Relaxed structures: AuZn

In AuZn, every Zn atom was replaced by Li, Be or Cu. Each began in the structure of AuZn, and the atoms and the lattice relaxed within its symmetry.

AuZn (P213), relaxed in SG4 (VASP):
{"group": "P2_13", "cell": {"a": 4.991}, "sites": [["Au", "4a", 0.1508, 0.6508, 0.8492], ["Zn", "4a", 0.1537, 0.8463, 0.3463]]}

AuZn (P213), relaxed in LDA (Quantum ESPRESSO):
{"group": "P2_13", "cell": {"a": 4.934}, "sites": [["Au", "4a", 0.1512, 0.6512, 0.8488], ["Zn", "4a", 0.154, 0.846, 0.346]]}

AuZn (P213), relaxed in HSE12 (our DFT code):
{"group": "P2_13", "cell": {"a": 5.05}, "sites": [["Au", "4a", 0.1486, 0.6486, 0.8514], ["Zn", "4a", 0.1544, 0.8456, 0.3456]]}

AuZn (P213), relaxed in HSE06 (our DFT code):
{"group": "P2_13", "cell": {"a": 5.054}, "sites": [["Au", "4a", 0.1491, 0.6491, 0.8509], ["Zn", "4a", 0.1543, 0.8457, 0.3457]]}

AuZn (P213), relaxed in vdW-DF-cx (SIESTA):
{"group": "P2_13", "cell": {"a": 4.989}, "sites": [["Au", "4a", 0.1509, 0.6509, 0.8491], ["Zn", "4a", 0.1532, 0.8468, 0.3468]]}

AuLi (P213), relaxed in r2SCAN (our DFT code):
{"group": "P2_13", "cell": {"a": 4.967}, "sites": [["Au", "4a", 0.146, 0.646, 0.854], ["Li", "4a", 0.1559, 0.8441, 0.3441]]}

AuLi (P213), relaxed in PBEsol (our DFT code):
{"group": "P2_13", "cell": {"a": 4.918}, "sites": [["Au", "4a", 0.1461, 0.6461, 0.8539], ["Li", "4a", 0.1554, 0.8446, 0.3446]]}

AuLi (P213), relaxed in SG4 (VASP):
{"group": "P2_13", "cell": {"a": 4.908}, "sites": [["Au", "4a", 0.1464, 0.6464, 0.8536], ["Li", "4a", 0.1553, 0.8447, 0.3447]]}

AuLi (P213), relaxed in LDA (Quantum ESPRESSO):
{"group": "P2_13", "cell": {"a": 4.841}, "sites": [["Au", "4a", 0.1458, 0.6458, 0.8542], ["Li", "4a", 0.1553, 0.8447, 0.3447]]}

AuLi (P213), relaxed in r2SCAN+SOC (our DFT code):
{"group": "P2_13", "cell": {"a": 4.943}, "sites": [["Au", "4a", 0.145, 0.645, 0.855], ["Li", "4a", 0.1556, 0.8444, 0.3444]]}

AuLi (P213), relaxed in HSE12 (our DFT code):
{"group": "P2_13", "cell": {"a": 4.987}, "sites": [["Au", "4a", 0.1459, 0.6459, 0.8541], ["Li", "4a", 0.1563, 0.8437, 0.3437]]}

AuLi (P213), relaxed in HSE06 (our DFT code):
{"group": "P2_13", "cell": {"a": 4.985}, "sites": [["Au", "4a", 0.1458, 0.6458, 0.8542], ["Li", "4a", 0.1561, 0.8439, 0.3439]]}

AuLi (P213), relaxed in vdW-DF-cx (SIESTA):
{"group": "P2_13", "cell": {"a": 4.945}, "sites": [["Au", "4a", 0.1468, 0.6468, 0.8532], ["Li", "4a", 0.1561, 0.8439, 0.3439]]}

AuBe (P213), relaxed in SG4 (VASP):
{"group": "P2_13", "cell": {"a": 4.652}, "sites": [["Au", "4a", 0.1521, 0.6521, 0.8479], ["Be", "4a", 0.1544, 0.8456, 0.3456]]}

AuBe (P213), relaxed in LDA (Quantum ESPRESSO):
{"group": "P2_13", "cell": {"a": 4.617}, "sites": [["Au", "4a", 0.1527, 0.6527, 0.8473], ["Be", "4a", 0.1547, 0.8453, 0.3453]]}

AuBe (P213), relaxed in r2SCAN+SOC (our DFT code):
{"group": "P2_13", "cell": {"a": 4.675}, "sites": [["Au", "4a", 0.1526, 0.6526, 0.8474], ["Be", "4a", 0.1543, 0.8457, 0.3457]]}

AuBe (P213), relaxed in HSE12 (our DFT code):
{"group": "P2_13", "cell": {"a": 4.682}, "sites": [["Au", "4a", 0.1509, 0.6509, 0.8491], ["Be", "4a", 0.1547, 0.8453, 0.3453]]}

AuBe (P213), relaxed in HSE06 (our DFT code):
{"group": "P2_13", "cell": {"a": 4.684}, "sites": [["Au", "4a", 0.152, 0.652, 0.848], ["Be", "4a", 0.1544, 0.8456, 0.3456]]}

AuCu (P213), unstable to distortion according to a learned potential, relaxed in r2SCAN (our DFT code):
{"group": "P2_13", "cell": {"a": 4.924}, "sites": [["Au", "4a", 0.1547, 0.6547, 0.8453], ["Cu", "4a", 0.1539, 0.8461, 0.3461]]}

AuCu (P213), unstable to distortion according to a learned potential, relaxed in PBEsol (our DFT code):
{"group": "P2_13", "cell": {"a": 4.886}, "sites": [["Au", "4a", 0.1542, 0.6542, 0.8458], ["Cu", "4a", 0.1538, 0.8462, 0.3462]]}

AuCu (P213), unstable to distortion according to a learned potential, relaxed in SG4 (VASP):
{"group": "P2_13", "cell": {"a": 4.884}, "sites": [["Au", "4a", 0.1539, 0.6539, 0.8461], ["Cu", "4a", 0.1536, 0.8464, 0.3464]]}

AuCu (P213), unstable to distortion according to a learned potential, relaxed in LDA (Quantum ESPRESSO):
{"group": "P2_13", "cell": {"a": 4.831}, "sites": [["Au", "4a", 0.1545, 0.6545, 0.8455], ["Cu", "4a", 0.1539, 0.8461, 0.3461]]}

AuCu (P213), unstable to distortion according to a learned potential, relaxed in r2SCAN+SOC (our DFT code):
{"group": "P2_13", "cell": {"a": 4.913}, "sites": [["Au", "4a", 0.1544, 0.6544, 0.8456], ["Cu", "4a", 0.1539, 0.8461, 0.3461]]}

AuCu (P213), unstable to distortion according to a learned potential, relaxed in HSE12 (our DFT code):
{"group": "P2_13", "cell": {"a": 4.96}, "sites": [["Au", "4a", 0.1528, 0.6528, 0.8472], ["Cu", "4a", 0.1544, 0.8456, 0.3456]]}

AuCu (P213), unstable to distortion according to a learned potential, relaxed in HSE06 (our DFT code):
{"group": "P2_13", "cell": {"a": 4.958}, "sites": [["Au", "4a", 0.1531, 0.6531, 0.8469], ["Cu", "4a", 0.1544, 0.8456, 0.3456]]}

AuLi (P213), held on the lattice of AuZn, relaxed in r2SCAN (our DFT code):
{"group": "P2_13", "cell": {"a": 5.027}, "sites": [["Au", "4a", 0.1455, 0.6455, 0.8545], ["Li", "4a", 0.1564, 0.8436, 0.3436]]}

AuLi (P213), held on the lattice of AuZn, relaxed in PBEsol (our DFT code):
{"group": "P2_13", "cell": {"a": 4.993}, "sites": [["Au", "4a", 0.1454, 0.6454, 0.8546], ["Li", "4a", 0.156, 0.844, 0.344]]}

AuLi (P213), held on the lattice of AuZn, relaxed in SG4 (VASP):
{"group": "P2_13", "cell": {"a": 4.991}, "sites": [["Au", "4a", 0.1457, 0.6457, 0.8543], ["Li", "4a", 0.1558, 0.8442, 0.3442]]}

AuLi (P213), held on the lattice of AuZn, relaxed in LDA (Quantum ESPRESSO):
{"group": "P2_13", "cell": {"a": 4.934}, "sites": [["Au", "4a", 0.1448, 0.6448, 0.8552], ["Li", "4a", 0.156, 0.844, 0.344]]}

AuLi (P213), held on the lattice of AuZn, relaxed in r2SCAN+SOC (our DFT code):
{"group": "P2_13", "cell": {"a": 5.015}, "sites": [["Au", "4a", 0.1444, 0.6444, 0.8556], ["Li", "4a", 0.1561, 0.8439, 0.3439]]}

AuLi (P213), held on the lattice of AuZn, relaxed in HSE12 (our DFT code):
{"group": "P2_13", "cell": {"a": 5.05}, "sites": [["Au", "4a", 0.1453, 0.6453, 0.8547], ["Li", "4a", 0.1568, 0.8432, 0.3432]]}

AuLi (P213), held on the lattice of AuZn, relaxed in HSE06 (our DFT code):
{"group": "P2_13", "cell": {"a": 5.054}, "sites": [["Au", "4a", 0.1452, 0.6452, 0.8548], ["Li", "4a", 0.1567, 0.8433, 0.3433]]}
